Relaxed structures: ZnSnSb2

The amount of Y in ZnSnSb2 was varied, by putting it in place of one Sn atom in cells of 32 and 16 atoms. In each cell the atoms and the lattice relaxed.

ZnSnSb2 (I-42d), relaxed in r2SCAN+rVV10+SOC (our DFT code):
{"group": "I-42d", "cell": {"a": 6.279, "c": 12.609}, "sites": [["Sb", "8d", 0.2233, 0.75, 0.125], ["Sn", "4b", 0, 0, 0.5], ["Zn", "4a", 0, 0, 0]]}

Y substituting for Sn in ZnSnSb2 (I-42d), 12.5% Y, relaxed in r2SCAN (our DFT code):
{"group": "I-4", "cell": {"a": 8.923, "c": 25.638}, "sites": [["Sb", "8g", 0.0117, 0.2704, 0.5674], ["Sb", "8g", 0.013, 0.7586, 0.3145], ["Sb", "8g", 0.0134, 0.7699, 0.8089], ["Sb", "8g", 0.0136, 0.2637, 0.0619], ["Sn", "2a", 0, 0, 0], ["Sn", "2c", 0, 0.5, 0.25], ["Sn", "2d", 0, 0.5, 0.75], ["Sn", "8g", 0.2436, 0.2472, 0.8741], ["Y", "2b", 0, 0, 0.5], ["Zn", "4e", 0, 0, 0.2555], ["Zn", "4f", 0, 0.5, 0.5028], ["Zn", "8g", 0.2421, 0.7524, 0.8741]]}

Y substituting for Sn in ZnSnSb2 (I-42d), 12.5% Y, relaxed in PBEsol (our DFT code):
{"group": "I-4", "cell": {"a": 8.861, "c": 25.498}, "sites": [["Sb", "8g", 0.0127, 0.2705, 0.5673], ["Sb", "8g", 0.0141, 0.7714, 0.8087], ["Sb", "8g", 0.0144, 0.759, 0.3149], ["Sb", "8g", 0.0149, 0.265, 0.0619], ["Sn", "2a", 0, 0, 0], ["Sn", "2c", 0, 0.5, 0.25], ["Sn", "2d", 0, 0.5, 0.75], ["Sn", "8g", 0.2436, 0.2468, 0.8742], ["Y", "2b", 0, 0, 0.5], ["Zn", "4e", 0, 0, 0.2561], ["Zn", "4f", 0, 0.5, 0.5028], ["Zn", "8g", 0.2411, 0.7528, 0.8741]]}

Y substituting for Sn in ZnSnSb2 (I-42d), 12.5% Y, relaxed in BEEF-vdW (VASP):
{"group": "I-4", "cell": {"a": 9.102, "c": 26.163}, "sites": [["Sb", "8g", 0.0116, 0.2673, 0.5668], ["Sb", "8g", 0.0125, 0.7584, 0.3144], ["Sb", "8g", 0.013, 0.7692, 0.8093], ["Sb", "8g", 0.0132, 0.2641, 0.0617], ["Sn", "2a", 0, 0, 0], ["Sn", "2c", 0, 0.5, 0.25], ["Sn", "2d", 0, 0.5, 0.75], ["Sn", "8g", 0.244, 0.2474, 0.8744], ["Y", "2b", 0, 0, 0.5], ["Zn", "4e", 0, 0, 0.2551], ["Zn", "4f", 0, 0.5, 0.504], ["Zn", "8g", 0.2427, 0.7523, 0.8742]]}

Y substituting for Sn in ZnSnSb2 (I-42d), 12.5% Y, relaxed in HSE06 (our DFT code):
{"group": "I-4", "cell": {"a": 8.929, "c": 25.754}, "sites": [["Sb", "8g", 0.0098, 0.2695, 0.5678], ["Sb", "8g", 0.011, 0.7566, 0.3145], ["Sb", "8g", 0.0118, 0.7684, 0.8089], ["Sb", "8g", 0.0118, 0.2618, 0.062], ["Sn", "2a", 0, 0, 0], ["Sn", "2c", 0, 0.5, 0.25], ["Sn", "2d", 0, 0.5, 0.75], ["Sn", "8g", 0.2434, 0.2467, 0.874], ["Y", "2b", 0, 0, 0.5], ["Zn", "4e", 0, 0, 0.2558], ["Zn", "4f", 0, 0.5, 0.5027], ["Zn", "8g", 0.2422, 0.7525, 0.8741]]}

Y substituting for Sn in ZnSnSb2 (I-42d), 25% Y, relaxed in r2SCAN (our DFT code):
16
Lattice="-3.138 -3.1476 -6.4819 -3.138 -3.1476 6.4819 -6.3421 6.3613 0" pbc="T T T"
Sb -8.1 1.565 -4.991
Sb -4.529 -1.535 -4.818
Sn -6.293 -3.131 -3.229
Zn -3.155 0.017 -3.173
Y -6.326 3.197 -3.238
Sb -7.884 -1.379 -1.619
Sb -1.629 -1.34 -1.572
Sb -4.68 1.373 -1.572
Sb -11.043 1.479 -1.619
Sn -3.14 -3.087 0.005
Zn -6.258 0.019 0.011
Zn -0.051 0.014 0.011
Sn -3.169 3.12 0.005
Sb -7.69 1.681 1.491
Sb -4.918 -1.58 1.664
Zn -6.326 3.197 3.199

Y substituting for Sn in ZnSnSb2 (I-42d), 25% Y, relaxed in PBEsol (our DFT code):
16
Lattice="-3.1058 -3.1253 -6.4521 -3.1058 -3.1253 6.4521 -6.2814 6.3205 0" pbc="T T T"
Sb -8.04 1.553 -4.969
Sb -4.471 -1.52 -4.794
Sn -6.229 -3.108 -3.21
Zn -3.123 0.017 -3.156
Sb -7.806 -1.354 -1.604
Sb -1.594 -1.326 -1.576
Sb -4.652 1.361 -1.576
Sb -10.934 1.459 -1.604
Sn -3.103 -3.063 0.003
Zn -6.193 0.015 0.015
Zn -0.054 0.02 0.015
Sn -3.143 3.098 0.003
Sb -7.593 1.677 1.483
Sb -4.882 -1.57 1.658
Y -9.37 0.052 3.206
Zn -6.264 3.178 3.202

Y substituting for Sn in ZnSnSb2 (I-42d), 25% Y, relaxed in BEEF-vdW (VASP):
16
Lattice="-3.2034 -3.2051 -6.6092 -3.2034 -3.2051 6.6092 -6.4718 6.475 0" pbc="T T T"
Sb -8.257 1.623 -5.076
Sb -4.631 -1.555 -4.911
Sn -6.423 -3.189 -3.29
Y -6.456 3.254 -3.303
Zn -3.22 0.016 -3.216
Sb -8.042 -1.397 -1.653
Sb -11.276 1.494 -1.653
Sb -1.661 -1.402 -1.613
Sb -4.778 1.434 -1.613
Sn -3.206 -3.168 0.011
Zn -6.358 0.024 0.004
Zn -0.081 0.008 0.004
Sn -3.234 3.2 0.011
Sb -7.857 1.679 1.533
Sb -5.011 -1.618 1.698
Zn -6.456 3.254 3.24

Y substituting for Sn in ZnSnSb2 (I-42d), 25% Y, relaxed in r2SCAN+rVV10+SOC (our DFT code):
16
Lattice="-3.1361 -3.1389 -6.4369 -3.1361 -3.1389 6.4369 -6.3068 6.3123 0" pbc="T T T"
Sb -8.076 1.537 -4.945
Sb -4.521 -1.542 -4.785
Sn -6.281 -3.13 -3.209
Zn -3.145 0.009 -3.175
Y -6.298 3.165 -3.217
Sb -7.865 -1.386 -1.605
Sb -1.632 -1.325 -1.554
Sb -4.657 1.342 -1.554
Sb -11.003 1.438 -1.605
Sn -3.137 -3.083 0
Zn -6.245 0 0.009
Zn -0.045 0.017 0.009
Sn -3.153 3.1 0
Sb -7.657 1.654 1.492
Sb -4.904 -1.58 1.652
Zn -6.298 3.165 3.178

Y substituting for Sn in ZnSnSb2 (I-42d), 25% Y, relaxed in HSE06 (our DFT code):
16
Lattice="-3.1452 -3.1486 -6.4988 -3.1452 -3.1486 6.4988 -6.3642 6.3707 0" pbc="T T T"
Sb -8.109 1.566 -5.01
Sb -4.57 -1.536 -4.833
Sn -6.309 -3.13 -3.23
Zn -3.164 0.018 -3.193
Y -6.346 3.204 -3.245
Sb -7.908 -1.401 -1.621
Sb -1.643 -1.353 -1.577
Sb -4.685 1.39 -1.577
Sb -11.074 1.511 -1.621
Sn -3.146 -3.085 0.008
Zn -6.274 0.024 0.012
Zn -0.053 0.013 0.012
Sn -3.181 3.122 0.008
Sb -7.728 1.693 1.488
Sb -4.902 -1.575 1.666
Zn -6.346 3.204 3.217
